Ni8PdAuSn2 (P-1)

Ni8PdAuSn2 was derived from Ni4CuSn (C2/m) by replacing Cu by Au, then replacing 50% of the Au by Pd in an ordered pattern.

VASP relaxed the cell in r2SCAN, with PBE PAW potentials (Ni, Pd, Sn_d, Au), a 450 eV cutoff, Gaussian smearing of 0.1 eV. A copy was also relaxed with PBEsol (VASP) and the machine-learned potential PET-OMat-S.

Computing times, on virtual CPUs of a shared Intel Xeon server
Method | k-points | One run
r2SCAN (VASP) | 8×6×6 | 4.1 min on 16 CPUs
PBEsol (VASP) | 8×6×6 | 2.5 min on 8 CPUs
PET-OMat-S | n/a | under 1 s on 1 CPU
One run is the wall time to compute the 12-atom cell from scratch, at fixed geometry with those k-points, plus any analysis of its bands, orbitals and charges, which differs between methods.

The properties listed below are for a state with no moment on Ni. The density of states is a broadened average over interpolated bands, and can be 20% or more from the value at the Fermi level itself.

{"space_group": "P-1 (No. 2)", "abc_angstrom": [4.512, 5.985, 6.517], "angles": [113.7, 90.49, 104.7], "sites": [["Ni", "2i", 0.5917, 0.2436, 0.0826], ["Ni", "2i", 0.0873, 0.7462, 0.583], ["Ni", "2i", 0.159, 0.502, 0.1701], ["Ni", "2i", 0.6578, 0.0005, 0.67], ["Pd", "1a", 0, 0, 0], ["Au", "1h", 0.5, 0.5, 0.5], ["Sn", "2i", 0.2463, 0.246, 0.7544]]}

Method | Formation energy (eV/atom) | Volume per atom (Å³) | Bulk modulus (GPa) | Density of states within 0.4 eV of E_F (states/eV per atom)
r2SCAN | −0.029 | 12.89 | n/a | 1.27
PBEsol | −0.110 | 12.70 | n/a | 1.31
PET-OMat-S | −0.080 | 13.21 | 165 | n/a

It has no band gap in r2SCAN, and the states at the Fermi level are mainly Ni d.

At 0 K, PET-OMat-S finds no imaginary vibration in a supercell of 24 atoms.